Relaxed structures: TiTaAl2

In TiTaAl2, one Ta atom in 8 was replaced by Nb, Mo or Hf. All runs used one cell of 32 atoms, in which the atoms and the lattice relaxed.

Nb substituting for Ta in TiTaAl2 (Pmmm), 1 in 8, relaxed in PBEsol (VASP):
{"group": "Immm", "cell": {"a": 8.136, "b": 11.211, "c": 11.252}, "sites": [["Al", "16o", 0.2498, 0.374, 0.1252], ["Al", "16o", 0.2499, 0.1258, 0.125], ["Nb", "2c", 0, 0, 0.5], ["Ta", "2a", 0, 0, 0], ["Ta", "2b", 0, 0.5, 0.5], ["Ta", "2d", 0, 0.5, 0], ["Ta", "4i", 0, 0, 0.2495], ["Ta", "4j", 0, 0.5, 0.2501], ["Ti", "4g", 0, 0.2498, 0], ["Ti", "4h", 0, 0.2506, 0.5], ["Ti", "8l", 0, 0.2498, 0.2503]]}

Mo substituting for Ta in TiTaAl2 (Pmmm), 1 in 8, relaxed in PBEsol (VASP):
{"group": "Immm", "cell": {"a": 8.162, "b": 11.162, "c": 11.198}, "sites": [["Al", "16o", 0.2489, 0.1249, 0.376], ["Al", "16o", 0.25, 0.1259, 0.1251], ["Mo", "2c", 0, 0, 0.5], ["Ta", "2a", 0, 0, 0], ["Ta", "2b", 0, 0.5, 0.5], ["Ta", "2d", 0, 0.5, 0], ["Ta", "4i", 0, 0, 0.2519], ["Ta", "4j", 0, 0.5, 0.2489], ["Ti", "4g", 0, 0.2512, 0], ["Ti", "4h", 0, 0.2478, 0.5], ["Ti", "8l", 0, 0.25, 0.2502]]}

Hf substituting for Ta in TiTaAl2 (Pmmm), 1 in 8, relaxed in PBEsol (VASP):
{"group": "Immm", "cell": {"a": 8.146, "b": 11.246, "c": 11.289}, "sites": [["Al", "16o", 0.2481, 0.1272, 0.1265], ["Al", "16o", 0.2499, 0.3744, 0.1249], ["Hf", "2b", 0, 0.5, 0.5], ["Ta", "2a", 0, 0, 0], ["Ta", "2c", 0, 0, 0.5], ["Ta", "2d", 0, 0.5, 0], ["Ta", "4i", 0, 0, 0.251], ["Ta", "4j", 0, 0.5, 0.2474], ["Ti", "4g", 0, 0.2511, 0], ["Ti", "4h", 0, 0.2466, 0.5], ["Ti", "8l", 0, 0.2506, 0.2506]]}
